Crystal record: AgCuGa2Se4 (I-42m)

AgCuGa2Se4 was modelled from AgCuGa2Te4 (I-42m) by replacing Te by Se.

How was it computed?
Our DFT code relaxed the cell in r2SCAN, with our DFT code's soft PAW datasets, plane waves to 500 eV, Gaussian smearing of 0.02 eV. That geometry also served for the hybrid HSE06 (VASP). A copy was also relaxed with PBEsol (our DFT code).

Computing times, on virtual CPUs of a shared AMD EPYC server
Method | k-points | One run
r2SCAN (our DFT code) | 6×6×6 | 1.7 min on 1 CPU
PBEsol (our DFT code) | 6×6×6 | 63 s on 1 CPU
SCAN+rVV10 (VASP) | 6×6×6 | not given
HSE06 (VASP) | 3×3×3 | not given
HSEsol (VASP) | 3×3×3 | not given
One run is the wall time to compute the 8-atom cell from scratch, at fixed geometry with those k-points, plus any analysis of its bands, orbitals and charges, which differs between methods.

For the thermal conductivity, force constants were fitted to randomly displaced supercells, with k-meshes of their own, for the phonons' Boltzmann equation with three-phonon, four-phonon and isotope scattering. The crystal is perfect, ordered and at its 0 K volume, and conduction and scattering by electrons are left out. With r2SCAN or PBEsol, half of about 90 measured crystals came within a fifth and nine in ten within a factor of 2, not counting the softest and most anharmonic, for which no value is given. Heat that tunnels between modes is added, by Wigner's formula. Where a gap was too narrow for Born charges, long-range dipole forces are left out, which in tests changed a value by up to about 10%. A random alloy can conduct several times less than an ordered one, and tens of times less if its masses differ widely. A learned potential lacks long-range dipole forces, and is typically 10 to 25% from DFT.

What does the calculation predict?
Property | r2SCAN | HSE06 | PBEsol
Band gap (eV) | 0.14 | 0.83 | 0.00
Formation energy (eV/atom) | −0.526 | n/a | −0.408
Volume per atom (Å³) | 23.29 | n/a | 22.87
Mean lattice thermal conductivity at 300 K (W/(m K)) | 2.49 | n/a | 2.95

The r2SCAN gap is so narrow that the bands may be crossed or inverted.

What is known of its stability?
At 0 K, r2SCAN finds no imaginary vibration at the zone centre.

Where are the atoms?
Tetragonal, I-42m (No. 121), with a = 5.624 Å, c = 11.780 Å
Cu 2b (0, 0, 1/2)
Ga 4d (0, 1/2, 1/4)
Ag 2a (0, 0, 0)
Se 8i (0.265, 0.265, 0.1292)